Relaxed structures: Hg4Zn2SeTe5

In Hg4Zn2SeTe5, every Zn atom was replaced by Mg or Cd. Each began in the structure of Hg4Zn2SeTe5, and the atoms and the lattice relaxed within its symmetry.

Hg4Zn2SeTe5 (Cm), relaxed in PBEsol (VASP):
{"group": "Cm", "cell": {"a": 14.815, "b": 4.45, "c": 12.591, "beta": 115.28}, "sites": [["Hg", "2a", 0.162, 0.5, 0.8223], ["Hg", "2a", 0.1646, 0.5, 0.3354], ["Hg", "2a", 0.347, 0, 0.6583], ["Hg", "2a", 0.4997, 0.5, 0.003], ["Se", "2a", 0.0032, 0.5, 0.608], ["Te", "2a", 0.159, 0, 0.4656], ["Te", "2a", 0.1728, 0, 0.9666], ["Te", "2a", 0.3364, 0.5, 0.7854], ["Te", "2a", 0.3377, 0.5, 0.2963], ["Te", "2a", 0.4886, 0, 0.1297], ["Zn", "2a", 0.3313, 0, 0.1748], ["Zn", "2a", 0.4978, 0.5, 0.5047]]}

Hg4Mg2SeTe5 (Cm), relaxed in PBEsol (VASP):
{"group": "Cm", "cell": {"a": 14.994, "b": 4.56, "c": 12.789, "beta": 114.93}, "sites": [["Hg", "2a", 0.0006, 0, 0.0009], ["Hg", "2a", 0.1583, 0.5, 0.3399], ["Hg", "2a", 0.336, 0, 0.177], ["Hg", "2a", 0.3365, 0, 0.6651], ["Mg", "2a", 0.0006, 0, 0.4831], ["Mg", "2a", 0.1702, 0.5, 0.8292], ["Se", "2a", 0.4969, 0, 0.3807], ["Te", "2a", 0.004, 0.5, 0.8752], ["Te", "2a", 0.1628, 0, 0.7004], ["Te", "2a", 0.1641, 0, 0.215], ["Te", "2a", 0.3326, 0.5, 0.0458], ["Te", "2a", 0.3373, 0.5, 0.5375]]}

Hg4Cd2SeTe5 (Cm), relaxed in PBEsol (VASP):
{"group": "Cm", "cell": {"a": 15.108, "b": 4.567, "c": 12.857, "beta": 115.14}, "sites": [["Cd", "2a", 0.1694, 0.5, 0.8319], ["Cd", "2a", 0.4996, 0.5, 0.4881], ["Hg", "2a", 0.001, 0, 0.0015], ["Hg", "2a", 0.1571, 0.5, 0.3361], ["Hg", "2a", 0.3364, 0, 0.6647], ["Hg", "2a", 0.3367, 0, 0.1762], ["Se", "2a", 0.4979, 0, 0.3771], ["Te", "2a", 0.0021, 0.5, 0.8753], ["Te", "2a", 0.1656, 0, 0.2135], ["Te", "2a", 0.1657, 0, 0.7024], ["Te", "2a", 0.3341, 0.5, 0.5367], ["Te", "2a", 0.3343, 0.5, 0.0464]]}

Hg4Cd2SeTe5 (Cm), held on the lattice of Hg4Zn2SeTe5, relaxed in r2SCAN (VASP):
{"group": "Cm", "cell": {"a": 14.946, "b": 4.481, "c": 12.705, "beta": 115.3}, "sites": [["Cd", "2a", 0.0006, 0, 0.5124], ["Cd", "2a", 0.3296, 0, 0.1684], ["Hg", "2a", 0.1624, 0.5, 0.3343], ["Hg", "2a", 0.165, 0.5, 0.824], ["Hg", "2a", 0.3443, 0, 0.6623], ["Hg", "2a", 0.499, 0.5, 0.998], ["Se", "2a", 0.0033, 0.5, 0.6232], ["Te", "2a", 0.1655, 0, 0.9538], ["Te", "2a", 0.1655, 0, 0.4641], ["Te", "2a", 0.3341, 0.5, 0.2991], ["Te", "2a", 0.3346, 0.5, 0.7857], ["Te", "2a", 0.4963, 0, 0.1246]]}

Hg4Cd2SeTe5 (Cm), held on the lattice of Hg4Zn2SeTe5, relaxed in PBEsol (VASP):
{"group": "Cm", "cell": {"a": 14.815, "b": 4.45, "c": 12.592, "beta": 115.28}, "sites": [["Cd", "2a", 0.0006, 0, 0.5119], ["Cd", "2a", 0.3297, 0, 0.1685], ["Hg", "2a", 0.1626, 0.5, 0.3345], ["Hg", "2a", 0.1644, 0.5, 0.8239], ["Hg", "2a", 0.3445, 0, 0.6628], ["Hg", "2a", 0.499, 0.5, 0.9982], ["Se", "2a", 0.0033, 0.5, 0.6229], ["Te", "2a", 0.1656, 0, 0.954], ["Te", "2a", 0.1657, 0, 0.4642], ["Te", "2a", 0.334, 0.5, 0.2987], ["Te", "2a", 0.3343, 0.5, 0.7858], ["Te", "2a", 0.4963, 0, 0.1246]]}
